Cubic Fe6HgO8 from first principles

The starting structure is that of Cu6CdO8 (Fm-3m), with Cu replaced by Fe, and Cd replaced by Hg.

VASP relaxed the atoms and the lattice in PBE+U, with PBE PAW potentials (O, Fe_pv, Hg), a 520 eV cutoff, Gaussian smearing of 0.05 eV, U = 5.3 eV on Fe d and 4×4×4 k-points along the computed cell's own vectors. r2SCAN was run once at that geometry, with no U, from the same starting spins. The spins are collinear and spin–orbit coupling is left out, so no moment has an orbital part. An atom's moment is the part within a sphere round it, so the atoms' moments needn't add up to the cell's. In a test, such moments on V to Ni lay typically 0.2 to 0.4 μB from measured ordered moments. In a test, a search of spin orders like the one below ended with antiparallel spins for three in four known antiferromagnets, and with parallel ones for seven in eight ferromagnets.

Computing times, on virtual CPUs of a shared Intel Xeon server
Method | k-points | Work | Runs | Total CPU time
PBE+U (VASP) | 4×4×4 | 1 cell of 15 atoms, relaxed | 5 | 2.7 h
r2SCAN (VASP) | 4×4×4 | 1 cell of 15 atoms, fixed geometry | 1 | 16 min
A total includes any relaxation, mostly from another method's geometry, and further runs for band edges, spin states, other properties or references, whose cells and meshes can differ.

A machine-learned potential finds that the relaxed structure, once disturbed, distorts and gains about 21 meV per atom or more. In a metal, r2SCAN tends to overstate moments. The PBE+U formation energy is against the pure elements, each relaxed by the same method but with no U on Fe. It includes the fitted corrections of Wang et al. (2021) that the Materials Project uses: −0.687 eV for each O and −2.256 eV for each Fe. In a test on known compounds, such values lay typically 0.05 eV per atom from measured enthalpies, and over 0.18 in one case of ten. It doesn't show whether the crystal is stable against other compounds.

Property | Method and value
Net spin moment of the 15-atom cell | PBE+U gives 22.00 μB, r2SCAN gives 22.00 μB
Formation energy | PBE+U gives −1.221 eV/atom
Volume | PBE+U gives 14.82 Å³ per atom

In PBE+U the state given has parallel spins, and no gap or one of under 0.1 eV. Its spins started with sizes of 5 μB on Fe. The crystal was first relaxed from a start with parallel spins, and two other patterns of signs were then tried at that geometry. The first state is the one given. The nearest other had antiparallel spins that don't cancel, with a net moment of 14.00 μB for this cell, and lay 22 meV per atom of Fe above it. An order that wasn't tried may lie lower. The relaxation kept the symmetry of the atoms and their starting spins. Any distortions of under 0.02 Å were then averaged out.

The crystal is cubic, Fm-3m (No. 225), with a = 9.616 Å. These and the sites are of the conventional cell, and the computed one has 15 atoms.

Element | Site | Position | Spin moment in PBE+U (μB) | Spin moment in r2SCAN (μB)
O | 32f | 0.1472, 0.1472, 0.1472 | −0.01 | 0.11
Fe | 24d | 0, 1/4, 1/4 | 3.62 | 3.45
Hg | 4a | 0, 0, 0 | 0.03 | 0.05